Relaxed structures from a DFT study of Ge on Zr's site in ZrO2 (Pca21)

They can include metastable forms and reference structures, such as a clean host or a free molecule. Learned potentials proposed many of the starting structures, and made any amorphous part.

A periodic cell (GeO64Zr31, charge +2), relaxed in DD-RSH-CAM:
96
Lattice="10.5722 0 0 5.2861 -10.1442 0 5.2861 0 -10.1948" pbc="T T T"
Zr 13.374 -6.303 -10.164
Zr 10.766 -3.931 -10.156
Zr 16.026 -3.864 -10.176
Zr 16.049 -8.935 -10.137
Zr 18.672 -6.312 -10.121
Zr 13.341 -1.276 -10.118
Zr 8.19 -1.328 -10.042
Ge 10.811 -8.723 -9.905
O 6.759 -0.025 -9.144
O 20.075 -9.825 -8.985
O 14.758 -10.029 -8.894
O 12.057 -5.24 -8.891
O 17.323 -5.199 -8.894
O 9.403 -4.882 -8.875
O 14.688 -4.917 -8.911
O 12.107 -0.138 -8.854
O 16.636 -7.879 -8.451
O 6.117 -2.753 -8.491
O 11.327 -7.892 -8.381
O 13.989 -7.319 -8.438
O 11.384 -2.819 -8.445
O 14.015 -2.199 -8.431
O 8.647 -7.223 -8.311
O 8.746 -2.24 -8.322
Zr 13.126 -8.966 -7.654
Zr 5.151 -1.141 -7.695
Zr 18.387 -8.907 -7.594
Zr 10.411 -6.221 -7.596
Zr 15.724 -6.245 -7.616
Zr 7.769 -3.9 -7.59
Zr 13.082 -3.885 -7.613
Zr 10.506 -1.197 -7.56
O 6.512 -0.155 -6.469
O 9.143 -9.989 -6.389
O 14.426 -9.996 -6.378
O 11.783 -5.216 -6.356
O 6.471 -5.21 -6.344
O 9.128 -4.905 -6.333
O 14.406 -4.929 -6.348
O 11.789 -0.142 -6.253
O 12.51 -7.933 -5.887
O 9.852 -7.293 -5.854
O 15.141 -7.318 -5.875
O 7.196 -2.848 -5.857
O 12.492 -2.819 -5.902
O 4.567 -2.21 -5.906
O 7.206 -7.909 -5.844
O 9.874 -2.219 -5.827
Zr 10.742 -8.966 -5.141
Zr 8.093 -6.256 -5.076
Zr 13.401 -6.283 -5.08
Zr 10.753 -3.898 -5.085
Zr 5.439 -3.844 -5.05
Zr 8.097 -1.187 -5.123
Zr 13.403 -1.195 -5.058
Zr 16.017 -8.931 -5.027
O 6.731 -0.164 -3.867
O 9.401 -9.976 -3.821
O 14.667 -10.023 -3.832
O 12.071 -5.258 -3.8
O 6.765 -5.231 -3.79
O 14.712 -4.96 -3.784
O 9.421 -4.928 -3.792
O 12.054 -0.198 -3.595
O 11.312 -7.909 -3.367
O 11.352 -2.894 -3.36
O 3.43 -2.296 -3.377
O 8.674 -2.273 -3.361
O 6.069 -7.886 -3.321
O 8.685 -7.286 -3.321
O 13.996 -7.34 -3.303
O 6.038 -2.849 -3.288
Zr 12.959 -8.91 -2.611
Zr 10.346 -1.341 -2.63
Zr 7.822 -8.87 -2.531
Zr 5.136 -6.3 -2.493
Zr 10.433 -6.251 -2.524
Zr 7.774 -3.917 -2.528
Zr 13.086 -3.913 -2.53
Zr 5.086 -1.217 -2.527
O 14.301 -10.06 -1.296
O 11.736 -5.184 -1.25
O 6.433 -0.143 -1.262
O 3.625 0 -1.282
O 15.693 -9.838 -1.225
O 6.489 -5.296 -1.239
O 3.818 -5 -1.236
O 9.102 -4.976 -1.25
O 12.434 -2.72 -0.869
O 12.447 -7.882 -0.821
O 9.743 -7.414 -0.836
O 7.203 -2.881 -0.762
O 4.567 -2.305 -0.76
O 9.8 -2.257 -0.814
O 7.072 -8.089 -0.686
O 4.585 -7.362 -0.53

A periodic cell (GeO64Zr31), relaxed in DD-RSH-CAM:
96
Lattice="10.5722 0 0 5.2861 -10.1442 0 5.2861 0 -10.1948" pbc="T T T"
Zr 10.741 -3.889 -10.162
Zr 16.025 -3.882 -10.179
Zr 13.352 -1.21 -10.19
Zr 16.003 -8.932 -10.145
Zr 18.674 -6.332 -10.124
Zr 13.369 -6.248 -10.145
Zr 8.084 -1.238 -10.11
Ge 10.89 -8.813 -10.046
O 20.158 -9.897 -9.139
O 14.737 -10.014 -8.902
O 12.072 -5.199 -8.873
O 17.355 -5.221 -8.898
O 9.438 -4.925 -8.878
O 14.704 -4.895 -8.881
O 6.822 -0.095 -8.907
O 12.109 -0.108 -8.891
O 11.309 -7.906 -8.47
O 6.084 -2.795 -8.454
O 16.616 -7.881 -8.412
O 13.976 -7.293 -8.402
O 11.364 -2.805 -8.443
O 8.715 -2.249 -8.405
O 14 -2.163 -8.403
O 8.666 -7.257 -8.344
Zr 5.171 -1.135 -7.714
Zr 13.104 -8.942 -7.611
Zr 18.358 -8.904 -7.614
Zr 10.436 -6.252 -7.587
Zr 15.709 -6.249 -7.604
Zr 7.787 -3.888 -7.603
Zr 13.083 -3.834 -7.605
Zr 10.458 -1.196 -7.609
O 9.135 -9.982 -6.446
O 14.414 -9.994 -6.373
O 6.483 -0.143 -6.381
O 6.453 -5.21 -6.344
O 11.751 -5.191 -6.338
O 9.102 -4.931 -6.337
O 14.389 -4.911 -6.334
O 11.773 -0.147 -6.33
O 7.196 -7.911 -5.861
O 12.467 -7.89 -5.897
O 15.12 -7.311 -5.863
O 7.2 -2.847 -5.865
O 12.482 -2.816 -5.871
O 4.564 -2.212 -5.892
O 9.85 -2.236 -5.886
O 9.838 -7.308 -5.846
Zr 10.735 -8.965 -5.087
Zr 16.017 -8.955 -5.069
Zr 13.382 -6.264 -5.058
Zr 5.435 -3.847 -5.061
Zr 8.1 -1.2 -5.083
Zr 13.4 -1.177 -5.091
Zr 8.084 -6.269 -5.049
Zr 10.735 -3.857 -5.036
O 14.691 -10 -3.86
O 9.392 -10.005 -3.844
O 6.759 -5.222 -3.788
O 12.056 -5.227 -3.798
O 9.41 -4.953 -3.799
O 14.699 -4.944 -3.784
O 6.745 -0.165 -3.824
O 12.042 -0.173 -3.738
O 3.384 -2.272 -3.364
O 8.686 -2.285 -3.381
O 6.014 -7.902 -3.328
O 11.284 -7.911 -3.341
O 8.629 -7.313 -3.275
O 13.951 -7.321 -3.3
O 11.311 -2.857 -3.294
O 6.024 -2.836 -3.31
Zr 13.012 -8.966 -2.534
Zr 7.692 -8.935 -2.469
Zr 5.121 -6.308 -2.496
Zr 10.401 -6.283 -2.513
Zr 7.776 -3.879 -2.532
Zr 13.053 -3.893 -2.519
Zr 5.08 -1.208 -2.53
Zr 10.363 -1.166 -2.486
O 8.828 -0.107 -1.464
O 8.954 -10.076 -1.27
O 11.726 -5.219 -1.256
O 6.164 -10.056 -1.169
O 6.446 -5.255 -1.23
O 3.806 -5.041 -1.232
O 9.088 -4.936 -1.248
O 6.3 -0.121 -1.248
O 12.464 -7.914 -0.766
O 9.804 -7.329 -0.768
O 1.886 -2.799 -0.806
O 7.176 -2.849 -0.785
O 4.517 -2.298 -0.787
O 9.819 -2.28 -0.766
O 7.165 -7.924 -0.656
O 4.596 -7.516 -0.683

A periodic cell (GeO64Zr31, charge -1, net moment 1 μB), relaxed in DD-RSH-CAM:
96
Lattice="10.5722 0 0 5.2861 -10.1442 0 5.2861 0 -10.1948" pbc="T T T"
Zr 16.004 -8.961 -10.188
Zr 13.385 -6.248 -10.154
Zr 10.73 -3.874 -10.183
Zr 16.028 -3.885 -10.164
Zr 13.379 -1.175 -10.185
Zr 18.643 -6.275 -10.15
Ge 10.835 -8.578 -10.027
O 14.671 -9.987 -8.915
O 19.898 -9.944 -8.911
O 12.037 -5.214 -8.894
O 17.316 -5.229 -8.889
O 9.387 -4.885 -8.895
O 14.677 -4.93 -8.895
O 6.777 -0.177 -8.866
O 12.001 -0.164 -8.936
O 11.292 -7.869 -8.413
O 16.591 -7.916 -8.411
O 8.641 -7.252 -8.359
O 13.941 -7.307 -8.399
O 6.013 -2.837 -8.4
O 11.314 -2.843 -8.424
O 8.669 -2.23 -8.39
O 13.957 -2.225 -8.408
Zr 18.353 -8.968 -7.671
Zr 10.407 -1.197 -7.655
Zr 5.124 -1.128 -7.694
Zr 13.071 -8.986 -7.627
Zr 15.698 -6.277 -7.611
Zr 10.374 -6.203 -7.59
Zr 7.752 -3.855 -7.626
Zr 13.059 -3.862 -7.617
O 9.12 -9.971 -6.358
O 14.403 -9.996 -6.377
O 11.761 -0.153 -6.404
O 6.458 -0.14 -6.36
O 6.436 -5.22 -6.344
O 11.726 -5.201 -6.339
O 9.083 -4.918 -6.345
O 14.369 -4.924 -6.347
O 7.2 -7.919 -5.859
O 12.482 -7.913 -5.861
O 12.483 -2.838 -5.856
O 4.561 -2.219 -5.877
O 9.852 -2.227 -5.874
O 9.847 -7.285 -5.838
O 15.124 -7.301 -5.845
O 7.198 -2.848 -5.85
Zr 10.732 -8.953 -5.079
Zr 16.038 -8.968 -5.097
Zr 8.081 -6.289 -5.06
Zr 13.377 -6.273 -5.057
Zr 5.435 -3.862 -5.082
Zr 8.106 -1.204 -5.077
Zr 13.397 -1.192 -5.098
Zr 10.729 -3.854 -5.038
O 14.699 -9.998 -3.853
O 12.049 -0.121 -3.885
O 9.396 -10.004 -3.807
O 6.757 -5.234 -3.795
O 12.053 -5.226 -3.795
O 9.405 -4.944 -3.802
O 14.699 -4.931 -3.804
O 6.758 -0.167 -3.818
O 8.678 -2.278 -3.368
O 6.014 -7.928 -3.286
O 11.297 -7.924 -3.313
O 8.648 -7.319 -3.287
O 13.956 -7.302 -3.275
O 6.018 -2.851 -3.309
O 11.307 -2.851 -3.283
O 3.376 -2.242 -3.325
Zr 7.737 -9.011 -2.515
Zr 13.054 -8.981 -2.533
Zr 5.137 -6.271 -2.528
Zr 10.4 -6.284 -2.523
Zr 7.774 -3.876 -2.531
Zr 13.056 -3.88 -2.505
Zr 5.125 -1.198 -2.53
Zr 10.415 -1.165 -2.481
O 1.366 -0.366 -1.389
O 8.975 -0.017 -1.4
O 9.143 -9.952 -1.252
O 11.738 -5.257 -1.251
O 3.82 -4.951 -1.258
O 9.097 -4.918 -1.254
O 6.419 -0.143 -1.273
O 6.466 -5.237 -1.249
O 7.187 -2.839 -0.776
O 4.536 -2.234 -0.778
O 7.157 -7.946 -0.695
O 12.501 -7.934 -0.75
O 9.823 -7.291 -0.749
O 1.943 -2.93 -0.703
O 9.854 -2.252 -0.748
O 4.592 -7.245 -0.643
Zr 2.763 -1.167 -0.008

A periodic cell (GeO64Zr31, charge -2), relaxed in DD-RSH-CAM:
96
Lattice="10.5722 0 0 5.2861 -10.1442 0 5.2861 0 -10.1948" pbc="T T T"
Zr 16.004 -8.952 -10.188
Zr 13.398 -6.252 -10.171
Zr 18.673 -6.25 -10.179
Zr 10.726 -3.861 -10.189
Zr 16.035 -3.883 -10.153
Zr 13.376 -1.18 -10.162
Ge 10.783 -8.62 -10.133
O 14.651 -9.979 -8.917
O 12.044 -5.213 -8.916
O 17.33 -5.239 -8.89
O 14.698 -4.951 -8.901
O 9.394 -4.898 -8.906
O 11.955 -0.185 -8.941
O 19.788 -10.065 -8.803
O 6.796 -0.264 -8.803
O 11.355 -7.853 -8.383
O 16.603 -7.93 -8.401
O 8.674 -7.289 -8.397
O 13.971 -7.32 -8.417
O 6.009 -2.871 -8.377
O 11.313 -2.85 -8.411
O 8.687 -2.254 -8.396
O 13.973 -2.313 -8.43
Zr 18.349 -8.99 -7.671
Zr 5.124 -1.153 -7.665
Zr 10.395 -1.193 -7.667
Zr 13.036 -8.982 -7.642
Zr 15.709 -6.286 -7.623
Zr 10.394 -6.241 -7.62
Zr 7.763 -3.865 -7.633
Zr 13.059 -3.888 -7.622
O 14.401 -9.996 -6.376
O 9.094 -4.914 -6.351
O 14.383 -4.929 -6.356
O 11.766 -0.159 -6.409
O 9.122 -9.961 -6.305
O 6.451 -5.223 -6.35
O 11.735 -5.22 -6.345
O 6.449 -0.136 -6.332
O 7.207 -7.912 -5.862
O 9.859 -7.281 -5.85
O 7.204 -2.839 -5.855
O 4.563 -2.222 -5.866
O 9.857 -2.223 -5.868
O 12.499 -7.927 -5.826
O 15.132 -7.295 -5.849
O 12.494 -2.846 -5.845
Zr 16.044 -8.962 -5.103
Zr 10.728 -8.947 -5.069
Zr 8.096 -6.284 -5.073
Zr 13.385 -6.274 -5.059
Zr 5.45 -3.868 -5.088
Zr 10.734 -3.858 -5.06
Zr 8.108 -1.192 -5.079
Zr 13.394 -1.189 -5.082
O 12.05 -0.105 -3.898
O 9.405 -10 -3.783
O 14.704 -9.983 -3.845
O 6.777 -5.212 -3.813
O 12.052 -5.22 -3.8
O 9.414 -4.926 -3.809
O 14.702 -4.917 -3.818
O 6.762 -0.164 -3.808
O 8.678 -2.26 -3.363
O 6.021 -7.906 -3.312
O 11.307 -7.918 -3.297
O 8.686 -7.314 -3.326
O 13.957 -7.288 -3.277
O 6.016 -2.841 -3.314
O 11.301 -2.837 -3.292
O 3.374 -2.223 -3.308
Zr 7.758 -8.984 -2.521
Zr 13.058 -8.974 -2.528
Zr 10.417 -6.267 -2.531
Zr 5.147 -6.25 -2.53
Zr 7.776 -3.864 -2.533
Zr 13.051 -3.86 -2.51
Zr 5.139 -1.185 -2.518
Zr 10.418 -1.159 -2.474
O 1.418 -0.388 -1.419
O 8.96 -0.035 -1.398
O 6.473 -5.183 -1.275
O 11.76 -5.248 -1.257
O 9.11 -4.906 -1.264
O 3.826 -4.844 -1.27
O 6.422 -0.126 -1.272
O 9.161 -9.916 -1.242
O 7.24 -7.857 -0.814
O 7.185 -2.824 -0.78
O 4.551 -2.192 -0.757
O 12.534 -7.938 -0.741
O 9.881 -7.258 -0.75
O 4.603 -7.094 -0.705
O 1.94 -2.922 -0.69
O 9.866 -2.248 -0.744
Zr 2.769 -1.154 -0.006

A periodic cell (GeO64Zr31, charge +1, net moment 1 μB), relaxed in DD-RSH-CAM:
96
Lattice="10.5722 0 0 5.2861 -10.1442 0 5.2861 0 -10.1948" pbc="T T T"
Zr 10.742 -3.894 -10.172
Zr 15.997 -3.866 -10.175
Zr 16.023 -8.937 -10.144
Zr 13.374 -6.245 -10.143
Zr 18.586 -6.241 -10.091
Zr 8.112 -1.248 -10.147
Ge 11.025 -9.01 -9.932
O 20.19 -9.954 -9.12
O 14.764 -10.009 -8.907
O 12.048 -5.213 -8.884
O 17.326 -5.188 -8.881
O 9.412 -4.917 -8.9
O 14.684 -4.899 -8.89
O 6.849 -0.067 -8.913
O 12.132 -0.095 -8.892
O 11.35 -2.81 -8.455
O 11.309 -7.931 -8.429
O 16.629 -7.851 -8.438
O 8.671 -7.252 -8.371
O 13.971 -7.287 -8.4
O 6.069 -2.789 -8.444
O 8.705 -2.226 -8.409
O 13.988 -2.179 -8.407
Zr 5.154 -1.168 -7.665
Zr 13.129 -8.916 -7.566
Zr 18.36 -8.886 -7.61
Zr 10.419 -6.256 -7.596
Zr 15.698 -6.241 -7.598
Zr 7.789 -3.855 -7.593
Zr 13.063 -3.837 -7.612
Zr 10.464 -1.194 -7.609
O 9.124 -9.975 -6.433
O 14.421 -9.99 -6.364
O 6.485 -0.138 -6.377
O 6.45 -5.196 -6.343
O 11.743 -5.197 -6.337
O 9.097 -4.926 -6.347
O 14.38 -4.904 -6.348
O 11.766 -0.138 -6.329
O 7.184 -7.894 -5.874
O 12.469 -7.891 -5.868
O 9.826 -7.305 -5.85
O 15.106 -7.301 -5.868
O 7.182 -2.829 -5.872
O 12.466 -2.81 -5.878
O 4.544 -2.2 -5.885
O 9.832 -2.238 -5.893
Zr 10.727 -8.964 -5.084
Zr 16.016 -8.943 -5.071
Zr 8.086 -6.265 -5.06
Zr 13.362 -6.246 -5.065
Zr 5.434 -3.831 -5.081
Zr 8.096 -1.188 -5.083
Zr 13.375 -1.168 -5.086
Zr 10.725 -3.854 -5.042
O 14.676 -9.987 -3.856
O 9.376 -9.992 -3.841
O 6.727 -5.227 -3.793
O 12.044 -5.223 -3.786
O 9.391 -4.943 -3.804
O 14.681 -4.906 -3.817
O 6.733 -0.168 -3.826
O 12.026 -0.158 -3.74
O 3.373 -2.252 -3.353
O 8.679 -2.273 -3.379
O 6.025 -7.891 -3.337
O 11.287 -7.907 -3.329
O 8.624 -7.308 -3.273
O 13.975 -7.302 -3.302
O 11.308 -2.852 -3.294
O 6.016 -2.838 -3.315
Zr 13.026 -8.963 -2.559
Zr 5.139 -6.233 -2.614
Zr 7.702 -8.941 -2.478
Zr 10.388 -6.277 -2.52
Zr 7.771 -3.866 -2.534
Zr 13.041 -3.877 -2.515
Zr 5.088 -1.192 -2.541
Zr 10.361 -1.165 -2.496
O 8.873 -0.062 -1.445
O 8.987 -10.057 -1.271
O 3.805 -5.094 -1.257
O 9.073 -4.937 -1.252
O 6.333 -0.114 -1.252
O 6.427 -5.279 -1.24
O 11.71 -5.225 -1.232
O 0.968 -0.018 -1.144
O 12.575 -7.904 -0.764
O 9.809 -7.337 -0.77
O 7.175 -2.853 -0.791
O 1.895 -2.831 -0.784
O 4.513 -2.302 -0.804
O 9.81 -2.277 -0.786
O 4.701 -7.677 -0.671
O 7.121 -7.941 -0.626
Zr 8.076 -1.203 -0.005
